Relaxed structures: V2GaC

The amount of Fe in V2GaC was varied, by putting it in place of one V atom in cells of 32 and 8 atoms. In each cell the atoms and the lattice relaxed.

V2GaC (P63/mmc), relaxed in mBEEF (VASP):
{"group": "P6_3/mmc", "cell": {"a": 2.899, "c": 12.805}, "sites": [["C", "2a", 0, 0, 0], ["Ga", "2c", "1/3", "2/3", 0.25], ["V", "4f", "1/3", "2/3", 0.5872]]}

Fe substituting for V in V2GaC (P63/mmc), 6.25% Fe, spin-polarized, relaxed in r2SCAN (our DFT code):
{"group": "P3m1", "cell": {"a": 5.84, "c": 12.736}, "sites": [["C", "1b", "1/3", "2/3", 0.5014], ["C", "1b", "1/3", "2/3", 0.9996], ["C", "3d", 0.3338, 0.1669, 0.9998], ["C", "3d", 0.3375, 0.1688, 0.5003], ["Fe", "1a", 0, 0, 0.5856], ["Ga", "1a", 0, 0, 0.2502], ["Ga", "1c", "2/3", "1/3", 0.7495], ["Ga", "3d", 0.0024, 0.5012, 0.2504], ["Ga", "3d", 0.164, 0.328, 0.749], ["V", "1a", 0, 0, 0.9145], ["V", "1c", "2/3", "1/3", 0.0863], ["V", "1c", "2/3", "1/3", 0.4122], ["V", "3d", 0.166, 0.332, 0.4156], ["V", "3d", 0.1667, 0.3333, 0.0857], ["V", "3d", 0.5001, 0.0002, 0.9133], ["V", "3d", 0.5003, 0.0007, 0.5862]]}

Fe substituting for V in V2GaC (P63/mmc), 6.25% Fe, spin-polarized, relaxed in PBEsol (our DFT code):
{"group": "P3m1", "cell": {"a": 5.798, "c": 12.643}, "sites": [["C", "1b", "1/3", "2/3", 0.5013], ["C", "1b", "1/3", "2/3", 0.9992], ["C", "3d", 0.3343, 0.1671, 0.9994], ["C", "3d", 0.3355, 0.1678, 0.5018], ["Fe", "1a", 0, 0, 0.5817], ["Ga", "1a", 0, 0, 0.2504], ["Ga", "1c", "2/3", "1/3", 0.7493], ["Ga", "3d", 0.0009, 0.5004, 0.2508], ["Ga", "3d", 0.1616, 0.3233, 0.7477], ["V", "1a", 0, 0, 0.9152], ["V", "1c", "2/3", "1/3", 0.0857], ["V", "1c", "2/3", "1/3", 0.4141], ["V", "3d", 0.0002, 0.5001, 0.9123], ["V", "3d", 0.0016, 0.5008, 0.5874], ["V", "3d", 0.1664, 0.3328, 0.4159], ["V", "3d", 0.1668, 0.3336, 0.0857]]}

Fe substituting for V in V2GaC (P63/mmc), 25% Fe, spin-polarized, relaxed in r2SCAN (our DFT code):
8
Lattice="2.9189 0 0 -1.4595 2.5279 0 0 0 12.5047" pbc="T T T"
V 1.459 0.843 1.065
Ga 0 1.685 3.161
V 1.459 0.843 5.258
C 0 0 6.312
Fe 0 1.685 7.337
Ga 1.459 0.843 9.294
V 0 1.685 11.372
C 0 0 12.473

Fe substituting for V in V2GaC (P63/mmc), 25% Fe, spin-polarized, relaxed in PBEsol (our DFT code):
8
Lattice="2.8956 0 0 -1.4478 2.5077 0 0 0 12.4453" pbc="T T T"
V 1.448 0.836 1.063
Ga 0 1.672 3.153
V 1.448 0.836 5.232
C 0 0 6.325
Fe 0 1.672 7.272
Ga 1.448 0.836 9.228
V 0 1.672 11.318
C 0 0 12.412

Fe substituting for V in V2GaC (P63/mmc), 25% Fe, spin-polarized, relaxed in LDA (GPAW) (doubtful):
8
Lattice="2.8913 0 0 -1.4456 2.5039 0 0 0 12.2605" pbc="T T T"
V 1.446 0.835 1.05
Ga 0 1.669 3.109
V 1.446 0.835 5.159
C 0 0 6.306
Fe 0 1.669 7.097
Ga 1.446 0.835 9.072
V 0 1.669 11.152
C 0 0 12.227

Fe substituting for V in V2GaC (P63/mmc), 25% Fe, spin-polarized, relaxed in mBEEF (VASP):
8
Lattice="2.9057 0 0 -1.4528 2.5164 0 0 0 12.484" pbc="T T T"
V 1.453 0.839 1.071
Ga 0 1.678 3.142
V 1.453 0.839 5.246
C 0 0 6.326
Fe 0 1.678 7.332
Ga 1.453 0.839 9.279
V 0 1.678 11.333
C 0 0 12.448

Fe substituting for V in V2GaC (P63/mmc), 25% Fe, spin-polarized, relaxed in HSE06 (our DFT code):
8
Lattice="2.9299 0 0 -1.4649 2.5374 0 0 0 12.449" pbc="T T T"
V 1.465 0.846 1.05
Ga 0 1.692 3.132
V 1.465 0.846 5.237
C 0 0 6.222
Fe 0 1.692 7.338
Ga 1.465 0.846 9.284
V 0 1.692 11.337
C 0 0 12.421
